Relaxed structures: YHg

The crystal structure of YHg was changed from CsCl type to Fm-3m or CuPt type. The composition was held, and the atoms and the lattice relaxed within each structure's symmetry.

YHg (Pm-3m), relaxed in LDA (CP2K):
{"group": "Pm-3m", "cell": {"a": 3.616}, "sites": [["Hg", "1b", 0.5, 0.5, 0.5], ["Y", "1a", 0, 0, 0]]}

YHg (Fm-3m), unstable to distortion according to a learned potential, relaxed in r2SCAN (VASP):
{"group": "Fm-3m", "cell": {"a": 6.118}, "sites": [["Hg", "4b", 0, 0, 0.5], ["Y", "4a", 0, 0, 0]]}

YHg (Fm-3m), unstable to distortion according to a learned potential, relaxed in PBEsol (VASP):
{"group": "Fm-3m", "cell": {"a": 6.054}, "sites": [["Hg", "4b", 0, 0, 0.5], ["Y", "4a", 0, 0, 0]]}

YHg (Fm-3m), unstable to distortion according to a learned potential, relaxed in WC (GPAW):
{"group": "Fm-3m", "cell": {"a": 6.064}, "sites": [["Hg", "4b", 0, 0, 0.5], ["Y", "4a", 0, 0, 0]]}

YHg (Fm-3m), unstable to distortion according to a learned potential, relaxed in LDA (CP2K):
{"group": "Fm-3m", "cell": {"a": 5.973}, "sites": [["Hg", "4b", 0, 0, 0.5], ["Y", "4a", 0, 0, 0]]}

YHg (R-3m), unstable to distortion according to a learned potential, relaxed in r2SCAN (VASP):
{"group": "R-3m", "cell": {"a": 3.807, "c": 13.312}, "sites": [["Hg", "3b", 0, 0, 0.5], ["Y", "3a", 0, 0, 0]]}

YHg (R-3m), unstable to distortion according to a learned potential, relaxed in PBEsol (VASP):
{"group": "R-3m", "cell": {"a": 3.731, "c": 13.34}, "sites": [["Hg", "3b", 0, 0, 0.5], ["Y", "3a", 0, 0, 0]]}

YHg (R-3m), unstable to distortion according to a learned potential, relaxed in WC (GPAW):
{"group": "R-3m", "cell": {"a": 3.733, "c": 13.394}, "sites": [["Hg", "3b", 0, 0, 0.5], ["Y", "3a", 0, 0, 0]]}

YHg (R-3m), unstable to distortion according to a learned potential, relaxed in LDA (CP2K):
{"group": "R-3m", "cell": {"a": 3.709, "c": 12.986}, "sites": [["Hg", "3b", 0, 0, 0.5], ["Y", "3a", 0, 0, 0]]}
